KLaHf2O6 (Amm2)

The starting structure is that of BaTiO3 (R3m), with Ba replaced by equal parts of K and La and Ti replaced by Hf in one ordered arrangement.

VASP relaxed the cell in PBE, with PBE PAW potentials (O, K_sv, La, Hf_pv), a 520 eV cutoff, Gaussian smearing of 0.02 eV. That geometry also served for the hybrid HSE06@PBE (GPAW). A copy was also relaxed with the machine-learned potential MACE-MPA-0.

Computing times, on virtual CPUs of a shared server
Method | k-points | One run
PBE (VASP) | 6×6×3 | not given
r2SCAN (GPAW) | 6×6×3 | 9.4 min on 6 CPUs
HSE06@PBE (GPAW) | 4×4×2 | 3.6 min on 4 CPUs
MACE-MPA-0 | n/a | under 1 s on 1 CPU
One run is the wall time to compute the 10-atom cell from scratch, at fixed geometry with those k-points, plus any analysis of its bands, orbitals and charges, which differs between methods.

A machine-learned potential finds that this structure, once disturbed, distorts and gains at least 22 meV per atom.

The crystal is orthorhombic (Amm2). Its primitive cell in fractional coordinates:
a, b, c = 4.122, 4.122, 8.299 Å; α, β, γ = 90°, 90°, 89.64°
O 0.0084 0.5172 0.2177
O 0.5172 0.0084 0.2177
O 0.5071 0.5071 0.4971
O 0.0084 0.5172 0.7765
O 0.5172 0.0084 0.7765
O 0.5279 0.5279 0.9971
K 0.002 0.002 0.4971
La 0.9654 0.9654 0.9971
Hf 0.5021 0.5021 0.2503
Hf 0.5021 0.5021 0.7439

At 0 K, PBE finds a vibration that is very soft or unstable.

Property | Method and value
Band gap (eV) | PBE gives 3.54, HSE06@PBE gives 5.57
Formation energy (eV/atom) | PBE gives −3.310, MACE-MPA-0 gives −3.454
Volume per atom (Å³) | PBE gives 14.10, MACE-MPA-0 gives 14.11
Harmonic-mean hole mass (m_e) | PBE gives 1.39
Highest TO phonon at Γ (cm⁻¹) | PBE gives 753, MACE-MPA-0 gives 763

In PBE the gap is indirect; the valence edge is mainly O p; the conduction edge is mainly Hf d.